Ti4AuInC2 (P-6m2)

The starting structure is a calculated one from the Open Quantum Materials Database.

Structure relaxed by r2SCAN in our DFT code. Relaxed separately: the hybrid HSE06 (our DFT code) and PBEsol (our DFT code).

Computing times, on virtual CPUs of a shared AMD EPYC server
Method | k-points | One run
r2SCAN (our DFT code) | 13×13×3 | 66 s on 1 CPU
PBEsol (our DFT code) | 13×13×3 | 36 s on 1 CPU
MS2 (GPAW) | 13×13×3 | not given
HSE06 (our DFT code) | 11×11×3 | 81 s on 6 CPUs
HISS (our DFT code) | 11×11×3 | 87 s on 6 CPUs
One run is the wall time to compute the 8-atom cell from scratch, at fixed geometry with those k-points, plus any analysis of its bands, orbitals and charges, which differs between methods.

The formation energy's elemental references include diamond-cubic C. The resistivity is only the part that phonons cause in a perfect, ordered crystal, by the Boltzmann equation with harmonic phonons and no thermal expansion. In tests, half of 74 compounds measured 1.1 to 2 times r2SCAN's value, or 1.2 to 2.1 times PBEsol's, in part from their defects. A quarter measured more, carbides often several times as much, and a few about a third less than was computed. Spin-orbit coupling is left out, and can matter with Au: in tests with Ta, W, Re, Ir and Pt, leaving it out put the resistivity 4 to 36% low. The mean over directions is the inverse of the mean conductivity, and is near a polycrystal's value. HSE06 tends to make a metal's bands too wide and its moments too large, so a GGA is often nearer to measurement.

Property | Method and value
Formation energy (eV/atom) | r2SCAN gives −0.790, HSE06 gives −0.773, PBEsol gives −0.730
Volume per atom (Å³) | r2SCAN gives 14.43, HSE06 gives 14.27, PBEsol gives 14.08
Resistivity from phonons at 300 K (mean over directions), in μΩ cm | PBEsol gives 51.0
Bulk modulus (GPa) | PBEsol gives 155

It has no band gap in r2SCAN, and the states at the Fermi level are mainly Ti d. It has none in HSE06 or HISS either.

At 0 K, r2SCAN finds no imaginary vibration in a supercell of 400 atoms.

{"space_group": "P-6m2 (No. 187)", "abc_angstrom": [3.098, 3.098, 13.888], "angles": [90, 90, 120], "sites": [["C", "2h", 0.3333, 0.6667, 0.2442], ["Ti", "2i", 0.6667, 0.3333, 0.3249], ["Ti", "2g", 0, 0, 0.1609], ["In", "1b", 0, 0, 0.5], ["Au", "1e", 0.6667, 0.3333, 0]]}